Relaxed structures: VPd6In

In VPd6In, every Pd atom was replaced by Cu, Rh or Ag. Each began in the structure of VPd6In, and the atoms and the lattice relaxed within its symmetry.

VPd6In (P4/mmm), spin-polarized, relaxed in r2SCAN+rVV10:
{"group": "P4/mmm", "cell": {"a": 3.909, "c": 7.864}, "sites": [["In", "1b", 0, 0, 0.5], ["Pd", "1c", 0.5, 0.5, 0], ["Pd", "1d", 0.5, 0.5, 0.5], ["Pd", "4i", 0, 0.5, 0.2384], ["V", "1a", 0, 0, 0]]}

VPd6In (P4/mmm), spin-polarized, relaxed in HSE06 (doubtful):
{"group": "P4/mmm", "cell": {"a": 3.937, "c": 7.956}, "sites": [["In", "1b", 0, 0, 0.5], ["Pd", "1c", 0.5, 0.5, 0], ["Pd", "1d", 0.5, 0.5, 0.5], ["Pd", "4i", 0, 0.5, 0.2403], ["V", "1a", 0, 0, 0]]}

VCu6In (P4/mmm), spin-polarized, not the ground state, relaxed in PBEsol:
{"group": "P4/mmm", "cell": {"a": 3.78, "c": 7.183}, "sites": [["Cu", "1c", 0.5, 0.5, 0], ["Cu", "1d", 0.5, 0.5, 0.5], ["Cu", "4i", 0, 0.5, 0.2364], ["In", "1b", 0, 0, 0.5], ["V", "1a", 0, 0, 0]]}

VCu6In (P4/mmm), spin-polarized, not the ground state, relaxed in r2SCAN+rVV10:
{"group": "P4/mmm", "cell": {"a": 3.818, "c": 7.114}, "sites": [["Cu", "1c", 0.5, 0.5, 0], ["Cu", "1d", 0.5, 0.5, 0.5], ["Cu", "4i", 0, 0.5, 0.2387], ["In", "1b", 0, 0, 0.5], ["V", "1a", 0, 0, 0]]}

VRh6In (P4/mmm), relaxed in PBEsol:
{"group": "P4/mmm", "cell": {"a": 3.817, "c": 7.711}, "sites": [["In", "1b", 0, 0, 0.5], ["Rh", "1c", 0.5, 0.5, 0], ["Rh", "1d", 0.5, 0.5, 0.5], ["Rh", "4i", 0, 0.5, 0.2336], ["V", "1a", 0, 0, 0]]}

VRh6In (P4/mmm), relaxed in r2SCAN+rVV10:
{"group": "P4/mmm", "cell": {"a": 3.827, "c": 7.715}, "sites": [["In", "1b", 0, 0, 0.5], ["Rh", "1c", 0.5, 0.5, 0], ["Rh", "1d", 0.5, 0.5, 0.5], ["Rh", "4i", 0, 0.5, 0.2338], ["V", "1a", 0, 0, 0]]}

VAg6In (P4/mmm), spin-polarized, not the ground state, relaxed in PBEsol:
{"group": "P4/mmm", "cell": {"a": 4.134, "c": 8.002}, "sites": [["Ag", "1c", 0.5, 0.5, 0], ["Ag", "1d", 0.5, 0.5, 0.5], ["Ag", "4i", 0, 0.5, 0.2434], ["In", "1b", 0, 0, 0.5], ["V", "1a", 0, 0, 0]]}

VAg6In (P4/mmm), spin-polarized, not the ground state, relaxed in r2SCAN+rVV10:
{"group": "P4/mmm", "cell": {"a": 4.164, "c": 8.035}, "sites": [["Ag", "1c", 0.5, 0.5, 0], ["Ag", "1d", 0.5, 0.5, 0.5], ["Ag", "4i", 0, 0.5, 0.2444], ["In", "1b", 0, 0, 0.5], ["V", "1a", 0, 0, 0]]}

VAg6In (P4/mmm), spin-polarized, not the ground state, relaxed in HSE06:
{"group": "P4/mmm", "cell": {"a": 4.225, "c": 8.18}, "sites": [["Ag", "1c", 0.5, 0.5, 0], ["Ag", "1d", 0.5, 0.5, 0.5], ["Ag", "4i", 0, 0.5, 0.2463], ["In", "1b", 0, 0, 0.5], ["V", "1a", 0, 0, 0]]}

VCu6In (P4/mmm), held on the lattice of VPd6In, spin-polarized, relaxed in r2SCAN:
{"group": "P4/mmm", "cell": {"a": 3.926, "c": 7.906}, "sites": [["Cu", "1c", 0.5, 0.5, 0], ["Cu", "1d", 0.5, 0.5, 0.5], ["Cu", "4i", 0, 0.5, 0.2354], ["In", "1b", 0, 0, 0.5], ["V", "1a", 0, 0, 0]]}

VCu6In (P4/mmm), held on the lattice of VPd6In, spin-polarized, relaxed in PBEsol:
{"group": "P4/mmm", "cell": {"a": 3.897, "c": 7.802}, "sites": [["Cu", "1c", 0.5, 0.5, 0], ["Cu", "1d", 0.5, 0.5, 0.5], ["Cu", "4i", 0, 0.5, 0.2331], ["In", "1b", 0, 0, 0.5], ["V", "1a", 0, 0, 0]]}

VCu6In (P4/mmm), held on the lattice of VPd6In, spin-polarized, relaxed in r2SCAN+rVV10:
{"group": "P4/mmm", "cell": {"a": 3.909, "c": 7.864}, "sites": [["Cu", "1c", 0.5, 0.5, 0], ["Cu", "1d", 0.5, 0.5, 0.5], ["Cu", "4i", 0, 0.5, 0.236], ["In", "1b", 0, 0, 0.5], ["V", "1a", 0, 0, 0]]}
